Relaxed structures from a DFT study of Ru on Ge's site in GeSe (Pnma)

They can include metastable forms and reference structures, such as a clean host or a free molecule. Learned potentials proposed many of the starting structures, and made any amorphous part.

A periodic cell (Ge23RuSe24, charge -2), relaxed in r2SCAN+rVV10:
48
Lattice="0 -3.7969 -9.0978 0 -11.3908 0 -10.9665 0 -4.5489" pbc="T T T"
Ge -9.636 -10.455 -12.882
Se -9.568 -4.681 -11.392
Se -9.289 -12.356 -11.323
Se -9.225 -8.551 -11.272
Ge -7.069 -4.625 -10.945
Ge -6.876 -12.299 -10.819
Ge -6.771 -8.494 -10.841
Ge -1.322 -12.35 -9.622
Ge -1.213 -8.554 -9.576
Se -7.058 -6.539 -9.205
Se -6.98 -10.388 -9.1
Se -7.16 -2.839 -9.124
Se -3.791 -12.363 -8.958
Ge -9.497 -10.391 -9.012
Se -3.727 -8.547 -8.967
Se -3.545 -4.747 -8.976
Ge -9.537 -6.635 -8.725
Ge -9.642 -2.871 -8.596
Ge -4.142 -10.452 -7.302
Ge -4.022 -6.646 -7.302
Ge -4.073 -2.886 -7.276
Se -9.164 -12.236 -7.068
Se -9.4 -8.545 -7.074
Se -9.309 -4.783 -6.938
Se -1.578 -6.689 -6.696
Se -1.606 -2.777 -6.698
Se -1.67 -10.439 -6.628
Ge -6.723 -12.373 -6.276
Ge -7.049 -8.694 -6.267
Ge -6.86 -4.806 -6.255
Ge -1.079 -4.72 -5.119
Ge -1.368 -12.33 -4.956
Ge -1.426 -8.545 -4.915
Ru -9.888 -0.37 -4.779
Se -7.607 -10.607 -4.659
Se -7.238 -6.713 -4.583
Se -7.174 -2.901 -4.63
Se -3.881 -12.391 -4.496
Se -3.947 -8.543 -4.531
Se -3.703 -4.767 -4.473
Ge -9.747 -2.657 -4.274
Ge -4.34 -10.475 -2.842
Ge -4.231 -6.63 -2.827
Ge -4.128 -2.922 -2.794
Se -1.84 -10.38 -2.271
Se -1.741 -6.655 -2.171
Se -1.609 -2.835 -2.166
Ge -1.152 -0.828 -0.696

A periodic cell (Ge23RuSe24), relaxed in HSE06:
48
Lattice="0 -3.7969 -9.0978 0 -11.3908 0 -10.9665 0 -4.5489" pbc="T T T"
Ge -9.739 -10.461 -13.057
Ge -9.762 -6.613 -13.046
Ru -10.548 -14.228 -12.792
Se -9.586 -12.379 -11.41
Se -9.339 -8.535 -11.425
Se -9.546 -4.7 -11.405
Ge -7.055 -12.386 -11.073
Ge -7.004 -4.62 -11.115
Ge -6.84 -8.508 -10.973
Ge -1.184 -8.541 -9.509
Se -7.084 -6.536 -9.358
Se -7.151 -10.474 -9.347
Se -7.138 -2.836 -9.318
Se -3.48 -12.42 -8.974
Se -3.675 -8.557 -9.029
Se -3.421 -4.708 -9.018
Ge -9.581 -10.422 -8.754
Ge -9.52 -6.594 -8.767
Ge -9.554 -2.881 -8.733
Ge -4.046 -10.489 -7.37
Ge -4.029 -6.623 -7.399
Ge -3.963 -2.898 -7.366
Se -9.345 -12.363 -7.1
Se -9.33 -8.502 -7.091
Se -9.255 -4.745 -7.023
Se -1.624 -10.407 -6.693
Se -1.62 -6.657 -6.689
Se -1.51 -2.864 -6.66
Ge -6.885 -4.721 -6.235
Ge -7.084 -12.132 -6.115
Ge -7.071 -8.703 -6.105
Ge -1.224 -12.272 -5.012
Ge -1.351 -8.535 -4.98
Ge -1.167 -4.824 -4.967
Se -8.127 -10.427 -4.555
Se -7.308 -6.646 -4.584
Se -7.342 -2.798 -4.598
Se -3.712 -12.423 -4.507
Se -3.819 -8.541 -4.464
Se -3.623 -4.767 -4.305
Ge -4.105 -10.511 -2.843
Ge -3.991 -6.711 -2.666
Ge -3.915 -2.825 -2.67
Se -1.605 -10.436 -2.381
Se -1.414 -2.76 -2.062
Se -1.487 -6.746 -2.026
Ge -0.998 -0.677 -0.583
Ge -1.068 -8.83 -0.541

A periodic cell (Ge23RuSe24, charge -1, net moment 1 μB), relaxed in HSE06:
48
Lattice="0 -3.7969 -9.0978 0 -11.3908 0 -10.9665 0 -4.5489" pbc="T T T"
Ge -9.8 -10.465 -13.04
Ge -9.774 -6.636 -12.99
Ru -10.524 -14.308 -12.697
Se -9.579 -12.376 -11.384
Se -9.339 -8.58 -11.401
Se -9.462 -4.82 -11.288
Ge -7.047 -12.401 -11.079
Ge -6.952 -4.71 -11.043
Ge -6.826 -8.547 -10.934
Se -7.127 -10.509 -9.319
Se -7.057 -6.62 -9.26
Se -7.106 -2.849 -9.315
Se -3.28 -12.345 -9.043
Se -3.64 -8.503 -9.011
Se -3.399 -4.663 -8.991
Ge -9.527 -6.605 -8.802
Ge -9.543 -2.887 -8.765
Ge -9.578 -10.451 -8.744
Ge -3.979 -10.501 -7.429
Ge -3.974 -6.586 -7.358
Ge -3.912 -2.773 -7.41
Se -9.329 -12.392 -7.097
Se -9.352 -8.527 -7.074
Se -9.291 -4.757 -7.048
Se -1.598 -10.354 -6.638
Se -1.596 -6.615 -6.584
Se -1.516 -2.857 -6.606
Ge -6.912 -4.748 -6.259
Ge -7.074 -12.157 -6.092
Ge -7.107 -8.754 -6.082
Ge -1.25 -12.256 -4.983
Ge -1.39 -8.502 -4.895
Ge -1.325 -4.813 -4.772
Se -7.367 -6.667 -4.607
Se -7.353 -2.843 -4.603
Se -3.751 -12.325 -4.481
Se -8.132 -10.494 -4.493
Se -3.872 -8.505 -4.456
Se -3.815 -4.627 -4.448
Ge -4.053 -10.426 -2.772
Ge -4.066 -6.577 -2.754
Ge -3.978 -2.754 -2.701
Se -1.547 -10.385 -2.369
Se -1.611 -6.548 -2.303
Se -1.462 -2.686 -2.116
Ge -1.198 -4.734 -0.609
Ge -0.988 -0.602 -0.541
Ge -0.76 -8.88 -0.446

A periodic cell (Ge23RuSe24, charge -2), relaxed in HSE06:
48
Lattice="0 -3.7969 -9.0978 0 -11.3908 0 -10.9665 0 -4.5489" pbc="T T T"
Ge -9.841 -10.373 -13.07
Ge -9.777 -6.642 -12.923
Ru -10.52 -14.362 -12.65
Se -9.592 -12.344 -11.411
Se -9.276 -8.576 -11.333
Se -9.382 -4.854 -11.213
Ge -7.061 -12.391 -11.094
Ge -6.885 -4.735 -10.982
Ge -6.764 -8.547 -10.869
Se -7.111 -10.527 -9.294
Se -7.108 -2.829 -9.312
Se -7.005 -6.634 -9.177
Se -3.237 -12.348 -9.054
Se -3.667 -8.504 -9.018
Se -3.376 -4.645 -9.004
Ge -9.501 -6.603 -8.86
Ge -9.577 -10.457 -8.754
Ge -9.558 -2.88 -8.782
Ge -3.981 -10.544 -7.461
Ge -3.923 -6.574 -7.359
Ge -3.91 -2.745 -7.435
Se -9.341 -12.399 -7.097
Se -9.349 -8.544 -7.075
Se -9.317 -4.758 -7.073
Se -1.599 -10.361 -6.638
Se -1.561 -6.62 -6.564
Se -1.527 -2.878 -6.574
Ge -6.935 -4.755 -6.281
Ge -7.087 -12.171 -6.08
Ge -7.115 -8.776 -6.069
Ge -1.279 -12.268 -4.967
Ge -1.413 -8.516 -4.888
Ge -1.38 -4.829 -4.679
Se -7.379 -6.669 -4.639
Se -7.361 -2.856 -4.601
Se -3.784 -12.317 -4.499
Se -8.138 -10.523 -4.46
Se -3.909 -8.53 -4.495
Se -3.883 -4.637 -4.529
Ge -4.017 -10.424 -2.76
Ge -4.156 -6.586 -2.834
Ge -4.004 -2.785 -2.753
Se -1.525 -10.343 -2.386
Se -1.72 -6.553 -2.386
Se -1.525 -2.706 -2.193
Ge -1.26 -4.738 -0.714
Ge -0.976 -0.436 -0.501
Ge -0.528 -8.825 -0.347

A periodic cell (Ge23RuSe24, charge +2), relaxed in HSE06:
48
Lattice="0 -3.7969 -9.0978 0 -11.3908 0 -10.9665 0 -4.5489" pbc="T T T"
Ge -10.016 -10.494 -12.884
Ge -10.003 -6.612 -12.898
Ru -10.521 -14.248 -12.738
Se -9.532 -12.459 -11.337
Se -9.39 -8.545 -11.34
Se -9.521 -4.66 -11.34
Ge -6.998 -12.353 -11.156
Ge -6.988 -4.608 -11.181
Ge -6.862 -8.484 -11.082
Se -7.063 -10.45 -9.429
Se -7.031 -6.507 -9.437
Se -7.009 -2.8 -9.395
Se -3.442 -12.399 -9.004
Se -3.604 -8.553 -9.03
Se -3.418 -4.708 -9.033
Ge -9.48 -10.435 -8.822
Ge -9.442 -6.596 -8.802
Ge -9.41 -2.888 -8.772
Ge -4.005 -10.485 -7.397
Ge -3.994 -6.626 -7.412
Ge -3.957 -2.881 -7.398
Se -9.304 -12.352 -7.163
Se -9.306 -8.51 -7.171
Se -9.245 -4.735 -7.085
Se -1.525 -2.852 -6.652
Se -1.606 -10.396 -6.623
Se -1.604 -6.636 -6.621
Ge -7.017 -12.25 -6.089
Ge -7.056 -8.694 -6.055
Ge -6.88 -4.771 -6.12
Ge -1.282 -12.276 -4.942
Ge -1.348 -8.515 -4.904
Ge -1.234 -4.777 -4.902
Se -8.098 -10.479 -4.584
Se -7.536 -6.679 -4.56
Se -7.518 -2.837 -4.569
Se -3.765 -12.417 -4.495
Se -3.816 -8.528 -4.451
Se -3.673 -4.753 -4.33
Ge -4.104 -10.493 -2.832
Ge -3.974 -6.702 -2.663
Ge -3.939 -2.826 -2.671
Se -1.6 -10.443 -2.386
Se -1.471 -6.735 -2.085
Se -1.423 -2.749 -2.107
Ge -1.047 -8.811 -0.57
Ge -1.013 -0.689 -0.583
Ge -1.156 -4.738 -0.499

A periodic cell (Ge23RuSe24, charge -2, net moment 2 μB), relaxed in HSE06:
48
Lattice="0 -3.7969 -9.0978 0 -11.3908 0 -10.9665 0 -4.5489" pbc="T T T"
Ge -9.843 -10.44 -12.98
Ge -9.822 -6.62 -12.967
Ru -10.484 -14.247 -12.622
Se -9.328 -8.529 -11.363
Se -9.487 -12.282 -11.296
Se -9.449 -4.792 -11.281
Ge -6.979 -12.322 -11.017
Ge -6.938 -4.67 -11.038
Ge -6.804 -8.504 -10.923
Se -7.077 -10.436 -9.263
Se -7.051 -6.579 -9.262
Se -7.098 -2.818 -9.293
Se -3.279 -12.401 -9.058
Se -3.657 -8.556 -9.048
Se -3.262 -4.709 -9.004
Ge -9.559 -10.417 -8.788
Ge -9.534 -6.59 -8.831
Ge -9.551 -2.854 -8.787
Ge -3.955 -10.545 -7.448
Ge -3.934 -6.59 -7.405
Ge -3.86 -2.856 -7.427
Se -9.344 -12.35 -7.118
Se -9.352 -8.496 -7.086
Se -9.329 -4.732 -7.069
Se -1.586 -10.405 -6.639
Se -1.592 -6.677 -6.575
Se -1.487 -2.875 -6.548
Ge -6.949 -4.725 -6.27
Ge -7.093 -12.124 -6.089
Ge -7.109 -8.705 -6.086
Ge -1.289 -12.297 -4.939
Ge -1.414 -8.542 -4.885
Ge -1.39 -4.845 -4.673
Se -7.403 -6.628 -4.61
Se -3.912 -4.755 -4.618
Se -7.392 -2.81 -4.617
Se -3.789 -12.349 -4.514
Se -8.117 -10.445 -4.488
Se -3.903 -8.613 -4.469
Ge -4.153 -6.648 -2.851
Ge -4.069 -2.895 -2.853
Ge -3.999 -10.508 -2.716
Se -1.494 -10.438 -2.359
Se -1.714 -6.655 -2.37
Se -1.629 -2.877 -2.38
Ge -1.273 -4.765 -0.777
Ge -0.726 -0.58 -0.468
Ge -0.766 -8.943 -0.429

A periodic cell (Ge23RuSe24), relaxed in DD-RSH-CAM:
48
Lattice="0 -3.7969 -9.0978 0 -11.3908 0 -10.9665 0 -4.5489" pbc="T T T"
Ge -9.746 -10.463 -13.049
Ge -9.772 -6.61 -13.04
Ru -10.533 -14.226 -12.79
Se -9.581 -12.385 -11.402
Se -9.336 -8.534 -11.418
Se -9.539 -4.693 -11.401
Ge -7.043 -12.381 -11.07
Ge -6.993 -4.621 -11.11
Ge -6.824 -8.506 -10.97
Ge -1.175 -8.541 -9.51
Se -7.145 -10.471 -9.339
Se -7.076 -6.539 -9.347
Se -7.135 -2.834 -9.312
Se -3.49 -12.417 -8.981
Se -3.676 -8.559 -9.034
Se -3.428 -4.713 -9.025
Ge -9.586 -10.422 -8.753
Ge -9.525 -6.594 -8.768
Ge -9.559 -2.881 -8.733
Ge -4.06 -10.489 -7.37
Ge -4.045 -6.627 -7.402
Ge -3.973 -2.899 -7.369
Se -9.345 -12.363 -7.094
Se -9.331 -8.502 -7.082
Se -9.255 -4.746 -7.019
Se -1.626 -10.407 -6.696
Se -1.624 -6.659 -6.695
Se -1.511 -2.861 -6.667
Ge -6.873 -4.72 -6.235
Ge -7.071 -12.133 -6.113
Ge -7.059 -8.696 -6.102
Ge -1.217 -12.274 -5.015
Ge -1.347 -8.535 -4.979
Ge -1.16 -4.821 -4.974
Se -8.108 -10.426 -4.551
Se -7.308 -6.641 -4.576
Se -7.343 -2.8 -4.593
Se -3.717 -12.422 -4.513
Se -3.825 -8.544 -4.468
Se -3.626 -4.77 -4.312
Ge -4.115 -10.514 -2.84
Ge -4.01 -6.711 -2.668
Ge -3.93 -2.83 -2.675
Se -1.603 -10.436 -2.382
Se -1.418 -2.767 -2.073
Se -1.494 -6.738 -2.037
Ge -0.997 -0.694 -0.591
Ge -1.07 -8.813 -0.549

A periodic cell (Ge23RuSe24, charge -1, net moment 1 μB), relaxed in DD-RSH-CAM:
48
Lattice="0 -3.7969 -9.0978 0 -11.3908 0 -10.9665 0 -4.5489" pbc="T T T"
Ge -9.813 -10.465 -13.036
Ge -9.783 -6.635 -12.981
Ru -10.515 -14.3 -12.69
Se -9.576 -12.374 -11.376
Se -9.336 -8.581 -11.396
Se -9.455 -4.817 -11.28
Ge -7.038 -12.396 -11.079
Ge -6.942 -4.713 -11.041
Ge -6.81 -8.546 -10.933
Se -7.121 -10.506 -9.312
Se -7.049 -6.624 -9.25
Se -7.101 -2.848 -9.312
Se -3.284 -12.34 -9.049
Se -3.636 -8.504 -9.014
Se -3.402 -4.668 -8.998
Ge -9.53 -6.604 -8.807
Ge -9.546 -2.887 -8.765
Ge -9.582 -10.45 -8.745
Ge -3.992 -10.499 -7.428
Ge -3.986 -6.587 -7.359
Ge -3.923 -2.776 -7.413
Se -9.328 -12.392 -7.092
Se -9.35 -8.528 -7.068
Se -9.29 -4.76 -7.046
Se -1.6 -10.35 -6.639
Se -1.598 -6.614 -6.589
Se -1.523 -2.856 -6.611
Ge -6.901 -4.75 -6.261
Ge -7.062 -12.156 -6.089
Ge -7.095 -8.752 -6.079
Ge -1.241 -12.259 -4.987
Ge -1.387 -8.499 -4.89
Ge -1.319 -4.811 -4.776
Se -7.372 -6.664 -4.603
Se -7.356 -2.846 -4.602
Se -3.754 -12.325 -4.485
Se -8.122 -10.492 -4.487
Se -3.879 -8.505 -4.461
Se -3.818 -4.632 -4.451
Ge -4.066 -10.427 -2.771
Ge -4.082 -6.582 -2.753
Ge -3.995 -2.759 -2.703
Se -1.547 -10.382 -2.375
Se -1.613 -6.551 -2.305
Se -1.467 -2.692 -2.127
Ge -1.184 -4.733 -0.609
Ge -0.983 -0.616 -0.551
Ge -0.765 -8.863 -0.459

A periodic cell (Ge23RuSe24, charge -2), relaxed in DD-RSH-CAM:
48
Lattice="0 -3.7969 -9.0978 0 -11.3908 0 -10.9665 0 -4.5489" pbc="T T T"
Ge -9.863 -10.371 -13.074
Ge -9.786 -6.644 -12.918
Ru -10.513 -14.361 -12.644
Se -9.593 -12.346 -11.41
Se -9.27 -8.577 -11.328
Se -9.381 -4.846 -11.21
Ge -7.055 -12.389 -11.094
Ge -6.876 -4.733 -10.982
Ge -6.746 -8.543 -10.864
Se -7.104 -10.526 -9.288
Se -7.102 -2.827 -9.307
Se -6.998 -6.632 -9.168
Se -3.23 -12.344 -9.062
Se -3.668 -8.502 -9.021
Se -3.377 -4.649 -9.012
Ge -9.506 -6.601 -8.866
Ge -9.582 -10.457 -8.759
Ge -9.562 -2.88 -8.782
Ge -3.989 -10.542 -7.463
Ge -3.933 -6.574 -7.358
Ge -3.917 -2.748 -7.438
Se -9.34 -12.397 -7.094
Se -9.348 -8.546 -7.069
Se -9.316 -4.759 -7.069
Se -1.599 -10.358 -6.64
Se -1.562 -6.62 -6.565
Se -1.531 -2.882 -6.577
Ge -6.924 -4.758 -6.281
Ge -7.077 -12.17 -6.076
Ge -7.104 -8.774 -6.065
Ge -1.271 -12.271 -4.97
Ge -1.41 -8.515 -4.882
Ge -1.376 -4.829 -4.677
Se -7.385 -6.668 -4.633
Se -7.361 -2.86 -4.597
Se -3.789 -12.316 -4.503
Se -8.13 -10.523 -4.454
Se -3.918 -8.528 -4.502
Se -3.887 -4.64 -4.532
Ge -4.027 -10.423 -2.76
Ge -4.173 -6.589 -2.835
Ge -4.018 -2.788 -2.755
Se -1.523 -10.342 -2.391
Se -1.725 -6.555 -2.387
Se -1.525 -2.705 -2.199
Ge -1.249 -4.736 -0.712
Ge -0.969 -0.452 -0.51
Ge -0.531 -8.826 -0.353

A periodic cell (Ge23RuSe24, charge +2), relaxed in DD-RSH-CAM:
48
Lattice="0 -3.7969 -9.0978 0 -11.3908 0 -10.9665 0 -4.5489" pbc="T T T"
Ge -10.029 -10.492 -12.878
Ge -10.014 -6.612 -12.896
Ru -10.51 -14.245 -12.73
Se -9.52 -12.454 -11.334
Se -9.386 -8.545 -11.335
Se -9.507 -4.666 -11.341
Ge -6.98 -12.347 -11.153
Ge -6.969 -4.611 -11.179
Ge -6.849 -8.481 -11.081
Se -7.059 -10.444 -9.42
Se -7.026 -6.512 -9.426
Se -7.011 -2.799 -9.386
Se -3.45 -12.394 -9.011
Se -3.599 -8.557 -9.032
Se -3.424 -4.713 -9.04
Ge -9.482 -10.439 -8.818
Ge -9.446 -6.6 -8.8
Ge -9.42 -2.892 -8.774
Ge -4.023 -10.488 -7.397
Ge -4.013 -6.63 -7.417
Ge -3.972 -2.881 -7.403
Se -9.302 -12.356 -7.155
Se -9.303 -8.515 -7.161
Se -9.24 -4.74 -7.079
Se -1.531 -2.849 -6.657
Se -1.612 -10.394 -6.622
Se -1.611 -6.634 -6.623
Ge -7.006 -12.247 -6.088
Ge -7.041 -8.688 -6.053
Ge -6.868 -4.772 -6.118
Ge -1.277 -12.278 -4.943
Ge -1.346 -8.513 -4.901
Ge -1.227 -4.77 -4.907
Se -8.068 -10.475 -4.57
Se -7.54 -6.677 -4.554
Se -7.518 -2.837 -4.567
Se -3.77 -12.418 -4.499
Se -3.823 -8.53 -4.453
Se -3.676 -4.755 -4.338
Ge -4.116 -10.496 -2.83
Ge -3.992 -6.7 -2.665
Ge -3.958 -2.832 -2.675
Se -1.604 -10.44 -2.39
Se -1.481 -6.726 -2.099
Se -1.434 -2.755 -2.122
Ge -1.043 -8.796 -0.577
Ge -1.006 -0.702 -0.591
Ge -1.141 -4.738 -0.508

A periodic cell (Ge23RuSe24, charge -2, net moment 2 μB), relaxed in DD-RSH-CAM:
48
Lattice="0 -3.7969 -9.0978 0 -11.3908 0 -10.9665 0 -4.5489" pbc="T T T"
Ge -9.856 -10.436 -12.977
Ge -9.833 -6.622 -12.964
Ru -10.478 -14.248 -12.618
Se -9.324 -8.528 -11.355
Se -9.483 -12.28 -11.29
Se -9.442 -4.793 -11.276
Ge -6.969 -12.318 -11.015
Ge -6.927 -4.671 -11.037
Ge -6.788 -8.501 -10.919
Se -7.067 -10.432 -9.255
Se -7.042 -6.579 -9.251
Se -7.095 -2.816 -9.289
Se -3.284 -12.399 -9.066
Se -3.654 -8.556 -9.049
Se -3.265 -4.715 -9.012
Ge -9.561 -10.418 -8.795
Ge -9.537 -6.589 -8.837
Ge -9.555 -2.854 -8.786
Ge -3.966 -10.545 -7.448
Ge -3.944 -6.591 -7.403
Ge -3.871 -2.858 -7.43
Se -9.343 -12.347 -7.114
Se -9.35 -8.498 -7.082
Se -9.328 -4.733 -7.066
Se -1.587 -10.404 -6.642
Se -1.592 -6.678 -6.577
Se -1.493 -2.878 -6.552
Ge -6.937 -4.725 -6.272
Ge -7.081 -12.123 -6.086
Ge -7.098 -8.701 -6.084
Ge -1.283 -12.301 -4.942
Ge -1.409 -8.543 -4.88
Ge -1.385 -4.843 -4.671
Se -7.406 -6.623 -4.606
Se -3.915 -4.757 -4.621
Se -7.394 -2.811 -4.615
Se -3.796 -12.35 -4.519
Se -8.108 -10.444 -4.484
Se -3.911 -8.614 -4.474
Ge -4.169 -6.653 -2.851
Ge -4.08 -2.896 -2.854
Ge -4.016 -10.509 -2.715
Se -1.498 -10.437 -2.367
Se -1.717 -6.657 -2.37
Se -1.626 -2.873 -2.383
Ge -1.261 -4.764 -0.774
Ge -0.728 -0.589 -0.483
Ge -0.77 -8.934 -0.44
